Relaxed structures: ZnSiN2

In ZnSiN2, one Zn atom in 8 was replaced by B, Sb or Bi. All runs used one cell of 32 atoms, in which the atoms and the lattice relaxed.

ZnSiN2 (Pna21), relaxed in PBE0-1/3:
{"group": "Pna2_1", "cell": {"a": 5.225, "b": 6.25, "c": 5.003}, "sites": [["N", "4a", 0.0548, 0.4016, 0.6535], ["N", "4a", 0.1083, 0.8475, 0.5939], ["Si", "4a", 0.0723, 0.3747, 0.9994], ["Zn", "4a", 0.084, 0.8758, 0.0011]]}

B substituting for Zn in ZnSiN2 (Pna21), 1 in 8, spin-polarized, relaxed in HSE06:
32
Lattice="-5.2362 0.0131 4.9917 5.1812 0.0257 4.9344 -0.0198 6.1767 4.9869" pbc="T T T"
N 0.656 0.966 1.559
Si -0.414 2.183 2.516
N 2.214 0.648 4.117
N -0.376 2.634 4.233
N -3.188 0.61 4.312
Zn 0.319 0.783 4.848
Zn 3.02 2.299 4.945
Zn -2.188 2.327 4.992
Si 0.348 3.97 5.039
N 0.24 3.754 6.77
N 0.512 0.942 6.888
N -2.041 2.185 7.025
N 3.083 2.174 6.964
Si -3.013 0.798 7.369
Si 2.139 0.802 7.446
Si -0.375 2.294 7.472
Zn -3.084 3.858 7.49
Zn 2.137 3.878 7.477
Zn -0.478 5.548 7.492
N -0.158 2.226 9.272
N -3.235 4.017 9.515
N 2.026 4.08 9.493
N -0.67 5.106 9.489
N 4.734 5.566 9.545
B 0.505 0.872 9.91
Si 2.949 5.51 9.941
Si 0.363 3.802 9.998
Si -2.303 5.376 9.987
N 0.227 3.674 11.711
N -2.321 5.569 11.698
N 2.811 5.606 11.668
Zn -0.453 5.416 12.451

B substituting for Zn in ZnSiN2 (Pna21), 1 in 8, spin-polarized, relaxed in PBEsol:
32
Lattice="-5.2267 0.0092 4.9963 5.1787 0.019 4.9461 -0.0181 6.157 4.9886" pbc="T T T"
N 0.624 0.949 1.578
Si -0.409 2.199 2.504
N 2.209 0.652 4.138
N -0.378 2.609 4.23
N -3.193 0.612 4.326
Zn 0.322 0.776 4.869
Zn -2.182 2.304 5
Zn 3.021 2.292 4.958
Si 0.354 3.955 5.038
N -2.353 5.546 6.743
N 0.252 3.744 6.778
N 0.511 0.924 6.892
N -2.048 2.182 7.021
N 3.084 2.167 6.967
Si -3.019 0.789 7.388
Si 2.143 0.788 7.466
Si -0.378 2.282 7.483
Zn -3.074 3.845 7.504
Zn 2.14 3.859 7.49
Zn -0.47 5.515 7.502
N -0.168 2.201 9.29
N -3.213 3.99 9.513
N 2.044 4.046 9.491
N -0.649 5.097 9.481
N 4.752 5.564 9.551
B 0.483 0.837 9.92
Si 0.375 3.782 10.003
Si -2.285 5.362 9.995
Si 2.958 5.485 9.954
N 0.244 3.676 11.726
N -2.309 5.537 11.717
Zn -0.449 5.397 12.472

B substituting for Zn in ZnSiN2 (Pna21), 1 in 8, spin-polarized, relaxed in r2SCAN:
32
Lattice="-5.2382 0.0128 4.9974 5.1797 0.0275 4.9362 -0.0204 6.1721 4.9917" pbc="T T T"
N 0.657 0.963 1.56
Si -0.416 2.18 2.521
N 2.211 0.651 4.121
N -0.382 2.631 4.24
N -3.183 0.612 4.313
Zn 0.313 0.783 4.847
Zn 3.016 2.299 4.949
Zn -2.189 2.324 5
Si 0.346 3.966 5.044
N 0.242 3.756 6.778
N 0.505 0.94 6.888
N -2.045 2.188 7.028
N 3.079 2.176 6.964
Si -3.014 0.797 7.378
Si 2.134 0.801 7.447
Si -0.379 2.295 7.477
Zn -3.086 3.856 7.502
Zn 2.138 3.877 7.486
Zn -0.475 5.549 7.503
N -0.167 2.228 9.278
N -3.237 4.012 9.522
N 2.023 4.075 9.497
N -0.671 5.106 9.493
N 4.729 5.558 9.545
B 0.503 0.879 9.92
Si 2.946 5.506 9.949
Si 0.36 3.802 10.007
Si -2.303 5.372 9.998
N 0.226 3.674 11.722
N -2.321 5.563 11.71
N 2.812 5.6 11.678
Zn -0.455 5.41 12.465

B substituting for Zn in ZnSiN2 (Pna21), 1 in 8, spin-polarized, relaxed in PBE0-1/3:
32
Lattice="-5.2226 0.0139 4.9761 5.1665 0.0255 4.9176 -0.021 6.1609 4.9711" pbc="T T T"
N 0.654 0.962 1.554
Si -0.414 2.175 2.511
N 2.206 0.646 4.103
N -0.376 2.634 4.221
N -3.178 0.608 4.297
Zn 0.315 0.782 4.83
Zn 3.012 2.294 4.927
Zn -2.184 2.321 4.974
Si 0.347 3.962 5.024
N 0.238 3.746 6.75
N 0.509 0.94 6.866
N 3.072 2.17 6.941
N -2.036 2.18 7.002
Si -3.006 0.797 7.345
Si 2.132 0.801 7.421
Si -0.375 2.289 7.447
Zn -3.077 3.848 7.465
Zn 2.131 3.869 7.452
Zn -0.478 5.536 7.468
N -0.161 2.221 9.241
N -3.228 4.008 9.486
N 2.019 4.07 9.463
N -0.67 5.09 9.46
N 4.72 5.553 9.515
B 0.499 0.866 9.877
Si 2.938 5.498 9.909
Si 0.361 3.792 9.966
Si -2.298 5.363 9.955
N 2.801 5.593 11.631
N 0.225 3.662 11.673
N -2.316 5.557 11.661
Zn -0.453 5.401 12.409

Sb substituting for Zn in ZnSiN2 (Pna21), 1 in 8, spin-polarized, relaxed in HSE06:
32
Lattice="-5.2859 -0.0051 5.0895 5.2738 0.0094 5.0774 0.0028 6.3795 5.0861" pbc="T T T"
N 0.565 0.967 2.27
Si -0.399 2.402 2.61
N -2.631 0.651 4.182
N 2.382 0.61 4.311
N -0.252 2.529 4.341
Zn 0.46 0.792 5.087
Zn -2.189 2.396 5.07
Zn 3.076 2.427 5.071
Si 0.393 3.951 5.065
N 0.29 3.84 6.806
N -2.077 2.207 7.137
N 3.211 2.267 7.126
N 0.586 0.996 7.203
Si 2.314 0.821 7.596
Si -0.386 2.436 7.583
Zn -3.086 3.983 7.622
Zn 2.182 4.01 7.612
Si -2.997 0.799 7.669
Zn -0.486 5.536 7.727
N -0.372 2.767 9.279
N 4.585 5.184 9.566
N 2.028 4.15 9.687
N -3.219 4.21 9.678
N -0.542 5.432 9.773
Si 0.367 4.019 10.182
Si 2.981 5.536 10.152
Si -2.248 5.616 10.163
Sb 0.202 0.745 10.274
N 0.288 3.77 11.926
N -2.379 5.78 11.917
N 2.929 5.75 11.891
Zn -0.452 5.57 12.64

Sb substituting for Zn in ZnSiN2 (Pna21), 1 in 8, spin-polarized, relaxed in PBEsol:
32
Lattice="-5.2753 -0.0066 5.0932 5.2734 0.0123 5.0916 0.0106 6.3492 5.096" pbc="T T T"
N 0.561 0.951 2.297
Si -0.402 2.393 2.62
N -2.653 0.664 4.195
N 2.382 0.625 4.334
N -0.263 2.504 4.363
Zn 0.468 0.79 5.104
Zn -2.187 2.387 5.086
Zn 3.085 2.412 5.091
Si 0.409 3.93 5.073
N 0.31 3.838 6.821
N -2.321 5.699 6.832
N -2.078 2.21 7.134
N 3.206 2.271 7.133
N 0.582 0.98 7.198
Si 2.312 0.819 7.605
Si -0.383 2.428 7.589
Zn -3.072 3.965 7.639
Zn 2.188 3.996 7.637
Si -2.988 0.796 7.685
Zn -0.469 5.511 7.739
N -0.373 2.75 9.292
N 4.597 5.158 9.557
N 2.046 4.122 9.695
N -3.189 4.17 9.678
N -0.526 5.423 9.773
Si 0.381 4.003 10.2
Si 3 5.513 10.174
Si -2.235 5.588 10.181
Sb 0.226 0.735 10.3
N -2.352 5.74 11.943
N 0.31 3.764 11.953
Zn -0.434 5.546 12.663

Sb substituting for Zn in ZnSiN2 (Pna21), 1 in 8, spin-polarized, relaxed in r2SCAN:
32
Lattice="-5.2831 -0.0052 5.0964 5.2715 0.0104 5.0849 0.0037 6.3686 5.0938" pbc="T T T"
N 0.561 0.961 2.29
Si -0.4 2.4 2.617
N -2.63 0.651 4.184
N 2.379 0.612 4.32
N -0.258 2.524 4.351
Zn 0.46 0.794 5.097
Zn -2.192 2.389 5.079
Zn 3.075 2.421 5.082
Si 0.397 3.944 5.072
N 0.294 3.838 6.814
N -2.08 2.207 7.142
N 3.207 2.268 7.134
N 0.583 0.993 7.206
Si 2.312 0.82 7.605
Si -0.388 2.435 7.591
Zn -3.081 3.978 7.637
Zn 2.183 4.005 7.625
Si -2.997 0.797 7.683
Zn -0.482 5.526 7.741
N -0.379 2.767 9.287
N 4.584 5.175 9.569
N 2.03 4.139 9.697
N -3.213 4.199 9.688
N -0.537 5.428 9.784
Si 0.37 4.012 10.197
Si 2.983 5.526 10.167
Si -2.243 5.607 10.178
Sb 0.205 0.743 10.297
N 0.292 3.766 11.944
N 2.931 5.737 11.909
N -2.372 5.768 11.935
Zn -0.447 5.562 12.658

Sb substituting for Zn in ZnSiN2 (Pna21), 1 in 8, spin-polarized, relaxed in PBE0-1/3:
32
Lattice="-5.2738 -0.0045 5.0735 5.2588 0.0095 5.0583 0.001 6.3651 5.069" pbc="T T T"
N 0.561 0.965 2.258
Si -0.399 2.397 2.602
N -2.615 0.652 4.166
N 2.374 0.607 4.295
N -0.249 2.524 4.327
Zn 3.062 2.425 5.049
Si 0.39 3.943 5.048
Zn 0.458 0.789 5.069
Zn -2.182 2.389 5.051
N 0.287 3.831 6.784
N -2.075 2.203 7.114
N 3.201 2.263 7.099
N 0.582 0.995 7.179
Si -2.993 0.798 7.642
Si 2.307 0.82 7.569
Si -0.388 2.431 7.557
Zn -3.08 3.975 7.596
Zn 2.174 4.001 7.584
Zn -0.489 5.524 7.703
N -0.374 2.759 9.25
N 4.569 5.172 9.534
N -3.215 4.204 9.646
N 2.019 4.138 9.654
N -0.541 5.418 9.742
Si 0.364 4.009 10.149
Si 2.969 5.521 10.116
Si -2.242 5.605 10.129
Sb 0.193 0.746 10.238
N 2.916 5.738 11.849
N 0.283 3.761 11.887
N -2.377 5.769 11.876
Zn -0.455 5.559 12.597

Bi substituting for Zn in ZnSiN2 (Pna21), 1 in 8, spin-polarized, relaxed in HSE06:
32
Lattice="-5.2855 -0.0029 5.0971 5.2845 0.0077 5.0962 0.0061 6.3914 5.0997" pbc="T T T"
N 0.569 0.96 2.338
Si -0.394 2.399 2.627
N -2.623 0.651 4.181
N 2.405 0.61 4.335
N -0.25 2.534 4.361
Zn 0.473 0.797 5.099
Zn -2.18 2.401 5.081
Zn 3.078 2.445 5.087
Si 0.394 3.959 5.074
N 0.295 3.853 6.816
N -2.076 2.209 7.15
N 3.226 2.269 7.148
N 0.594 1.002 7.231
Si 2.329 0.821 7.61
Si -0.385 2.45 7.594
Zn -3.083 3.99 7.636
Zn 2.186 4.014 7.633
Si -2.993 0.8 7.699
Zn -0.479 5.547 7.76
N -0.385 2.807 9.28
N 4.586 5.171 9.575
N -3.216 4.224 9.696
N 2.033 4.154 9.712
N -0.533 5.45 9.813
Si 0.372 4.03 10.207
Si 2.993 5.536 10.179
Si -2.239 5.628 10.19
Bi 0.244 0.754 10.286
N -2.375 5.793 11.946
N 2.947 5.758 11.921
N 0.301 3.763 11.953
Zn -0.449 5.569 12.659

Bi substituting for Zn in ZnSiN2 (Pna21), 1 in 8, spin-polarized, relaxed in PBEsol:
32
Lattice="-5.2765 -0.0087 5.0993 5.2836 0.0129 5.1069 0.0168 6.3627 5.1056" pbc="T T T"
N 0.562 0.944 2.354
Si -0.395 2.392 2.63
N -2.644 0.672 4.192
N 2.401 0.627 4.357
N -0.258 2.511 4.377
Zn 0.476 0.795 5.116
Zn -2.173 2.399 5.094
Zn 3.093 2.432 5.099
Si 0.411 3.941 5.08
N 0.315 3.847 6.829
N -2.309 5.711 6.838
N -2.077 2.208 7.145
N 3.223 2.275 7.143
N 0.591 0.983 7.223
Si 2.328 0.823 7.612
Si -0.382 2.439 7.601
Zn -3.067 3.972 7.648
Si -2.985 0.794 7.713
Zn 2.194 4.002 7.65
Zn -0.46 5.516 7.769
N -0.385 2.786 9.293
N 4.589 5.145 9.565
N 2.046 4.128 9.714
N -3.187 4.184 9.689
N -0.52 5.443 9.807
Si 0.38 4.013 10.219
Si 3.005 5.515 10.193
Si -2.232 5.602 10.203
Bi 0.291 0.714 10.304
N 0.324 3.761 11.974
N -2.344 5.752 11.969
Zn -0.429 5.546 12.677

Bi substituting for Zn in ZnSiN2 (Pna21), 1 in 8, spin-polarized, relaxed in r2SCAN:
32
Lattice="-5.2833 -0.0029 5.1027 5.2831 0.0093 5.1026 0.0074 6.383 5.1066" pbc="T T T"
N 0.566 0.956 2.351
Si -0.394 2.398 2.633
N -2.621 0.652 4.184
N 2.401 0.611 4.342
N -0.255 2.528 4.37
Zn 0.473 0.798 5.11
Zn -2.183 2.395 5.089
Zn 3.076 2.44 5.097
Si 0.396 3.953 5.08
N 0.299 3.853 6.824
N 0.592 0.999 7.234
N -2.078 2.21 7.154
N 3.222 2.272 7.154
Si 2.328 0.821 7.617
Si -0.386 2.45 7.602
Zn -3.078 3.987 7.648
Zn 2.189 4.011 7.644
Si -2.993 0.799 7.71
Zn -0.474 5.539 7.771
N -0.391 2.808 9.289
N 4.584 5.162 9.578
N 2.036 4.144 9.721
N -3.21 4.216 9.704
N -0.526 5.448 9.821
Si 0.374 4.025 10.22
Si 2.994 5.528 10.191
Si -2.233 5.621 10.202
Bi 0.246 0.755 10.302
N 2.951 5.748 11.935
N 0.306 3.763 11.969
N -2.369 5.784 11.961
Zn -0.444 5.563 12.676

Bi substituting for Zn in ZnSiN2 (Pna21), 1 in 8, spin-polarized, relaxed in PBE0-1/3:
32
Lattice="-5.2721 -0.0025 5.0804 5.2708 0.0075 5.0792 0.0055 6.3758 5.0828" pbc="T T T"
N 0.567 0.957 2.328
Si -0.392 2.393 2.619
N -2.611 0.649 4.167
N 2.398 0.608 4.321
N -0.248 2.528 4.347
Zn 0.472 0.794 5.082
Zn -2.174 2.395 5.062
Zn 3.067 2.441 5.068
Si 0.391 3.95 5.057
N 0.293 3.844 6.794
N -2.071 2.203 7.127
N 3.218 2.264 7.124
N 0.592 1 7.208
Si 2.324 0.819 7.585
Si -0.384 2.444 7.569
Zn -3.075 3.98 7.609
Zn 2.181 4.004 7.606
Si -2.986 0.798 7.673
Zn -0.478 5.534 7.736
N -0.385 2.799 9.251
N 4.573 5.159 9.544
N 2.027 4.143 9.68
N -3.209 4.217 9.664
N -0.53 5.436 9.782
Si 2.984 5.522 10.145
Si 0.371 4.019 10.174
Si -2.232 5.615 10.156
Bi 0.237 0.753 10.251
N 0.3 3.753 11.914
N 2.939 5.744 11.881
N -2.371 5.779 11.906
Zn -0.448 5.555 12.615
